Relaxed structures: NbIr3

In NbIr3, every Ir atom was replaced by Cd or Pt. Each began in the structure of NbIr3, and the atoms and the lattice relaxed within its symmetry.

NbIr3 (Pm-3m), relaxed in r2SCAN-L (VASP):
{"group": "Pm-3m", "cell": {"a": 3.923}, "sites": [["Ir", "3c", 0, 0.5, 0.5], ["Nb", "1a", 0, 0, 0]]}

NbIr3 (Pm-3m), relaxed in SCAN (GPAW):
{"group": "Pm-3m", "cell": {"a": 3.863}, "sites": [["Ir", "3c", 0, 0.5, 0.5], ["Nb", "1a", 0, 0, 0]]}

NbCd3 (Pm-3m), relaxed in LDA (GPAW):
{"group": "Pm-3m", "cell": {"a": 4.177}, "sites": [["Cd", "3c", 0, 0.5, 0.5], ["Nb", "1a", 0, 0, 0]]}

NbCd3 (Pm-3m), relaxed in r2SCAN-L (VASP):
{"group": "Pm-3m", "cell": {"a": 4.293}, "sites": [["Cd", "3c", 0, 0.5, 0.5], ["Nb", "1a", 0, 0, 0]]}

NbCd3 (Pm-3m), relaxed in HSE06 (VASP):
{"group": "Pm-3m", "cell": {"a": 4.28}, "sites": [["Cd", "3c", 0, 0.5, 0.5], ["Nb", "1a", 0, 0, 0]]}

NbPt3 (Pm-3m), relaxed in LDA (GPAW):
{"group": "Pm-3m", "cell": {"a": 3.922}, "sites": [["Nb", "1a", 0, 0, 0], ["Pt", "3c", 0, 0.5, 0.5]]}

NbPt3 (Pm-3m), relaxed in r2SCAN-L (VASP):
{"group": "Pm-3m", "cell": {"a": 4.0}, "sites": [["Nb", "1a", 0, 0, 0], ["Pt", "3c", 0, 0.5, 0.5]]}

NbPt3 (Pm-3m), relaxed in SCAN (GPAW):
{"group": "Pm-3m", "cell": {"a": 3.936}, "sites": [["Nb", "1a", 0, 0, 0], ["Pt", "3c", 0, 0.5, 0.5]]}

NbPt3 (Pm-3m), held on the lattice of NbIr3, relaxed in LDA (GPAW):
{"group": "Pm-3m", "cell": {"a": 3.853}, "sites": [["Nb", "1a", 0, 0, 0], ["Pt", "3c", 0, 0.5, 0.5]]}

NbPt3 (Pm-3m), held on the lattice of NbIr3, relaxed in r2SCAN-L (VASP):
{"group": "Pm-3m", "cell": {"a": 3.923}, "sites": [["Nb", "1a", 0, 0, 0], ["Pt", "3c", 0, 0.5, 0.5]]}
